Relaxed structures: HfZrSe2Te2

A uniaxial stress strained HfZrSe2Te2 along [001]. Positive strain is tensile. Indices refer to the conventional cell of the ordered crystal (Pm). On the hexagonal axes of the simpler crystal in which Zr and Hf aren't told apart, [001] is of the type <10-10>. The atoms and the rest of the lattice relaxed, so that the only stress is the imposed one.

HfZrSe2Te2 (Pm), -0.8% uniaxial strain along [001], relaxed in PBE+D3(BJ) (VASP):
{"group": "Pm", "cell": {"a": 6.37, "b": 3.805, "c": 6.525, "beta": 90.16}, "sites": [["Hf", "1b", 0.9811, 0.5, 0.5003], ["Se", "1a", 0.743, 0, 0.3369], ["Se", "1b", 0.7407, 0.5, 0.8298], ["Te", "1a", 0.2771, 0, 0.6653], ["Te", "1b", 0.2778, 0.5, 0.1679], ["Zr", "1a", 0.9803, 0, 0.9997]]}

HfZrSe2Te2 (Pm), -1.6% uniaxial strain along [001], relaxed in PBE+D3(BJ) (VASP):
{"group": "Pm", "cell": {"a": 6.378, "b": 3.811, "c": 6.473, "beta": 90.34}, "sites": [["Hf", "1b", 0.981, 0.5, 0.5001], ["Se", "1a", 0.7424, 0, 0.337], ["Se", "1b", 0.7401, 0.5, 0.8302], ["Te", "1a", 0.2776, 0, 0.6653], ["Te", "1b", 0.2784, 0.5, 0.168], ["Zr", "1a", 0.9805, 0, 0.9995]]}

HfZrSe2Te2 (Pm), -2.4% uniaxial strain along [001], relaxed in PBE+D3(BJ) (VASP):
{"group": "Pm", "cell": {"a": 6.386, "b": 3.818, "c": 6.42, "beta": 90.56}, "sites": [["Hf", "1b", 0.981, 0.5, 0.4999], ["Se", "1a", 0.7418, 0, 0.3369], ["Se", "1b", 0.7395, 0.5, 0.8304], ["Te", "1a", 0.2781, 0, 0.6654], ["Te", "1b", 0.2789, 0.5, 0.1682], ["Zr", "1a", 0.9807, 0, 0.9992]]}

HfZrSe2Te2 (Pm), -2.4% uniaxial strain along [001], other dimensions held, relaxed in PBE+D3(BJ) (VASP):
{"group": "Pm", "cell": {"a": 6.362, "b": 3.799, "c": 6.42, "beta": 90.01}, "sites": [["Hf", "1b", 0.981, 0.5, 0.4999], ["Se", "1a", 0.7403, 0, 0.6613], ["Se", "1b", 0.738, 0.5, 0.1678], ["Te", "1a", 0.2795, 0, 0.3366], ["Te", "1b", 0.2804, 0.5, 0.8338], ["Zr", "1a", 0.9808, 0, 0.0005]]}
